Relaxed structures: CO2

The crystal structure of CO2 was changed from P41212 to P6222 or P3121. The composition was held, and the atoms and the lattice relaxed within each structure's symmetry.

CO2 (P41212), relaxed in PBEsol+D3 (SIESTA):
{"group": "P4_12_12", "cell": {"a": 4.015, "c": 5.535}, "sites": [["C", "4a", 0.184, 0.816, 0.25], ["O", "8b", 0.1642, 0.226, 0.786]]}

CO2 (P6222), unstable to distortion according to a learned potential, relaxed in PBEsol+D3 (SIESTA):
{"group": "P6_222", "cell": {"a": 4.259, "c": 4.651}, "sites": [["C", "3c", 0, 0.5, "2/3"], ["O", "6j", 0.1874, 0.3748, 0.5]]}

CO2 (P3121), relaxed in PBEsol+D3 (SIESTA):
{"group": "P3_121", "cell": {"a": 4.01, "c": 4.597}, "sites": [["C", "3a", 0, 0.4614, "2/3"], ["O", "6c", 0.0992, 0.71, 0.4264]]}
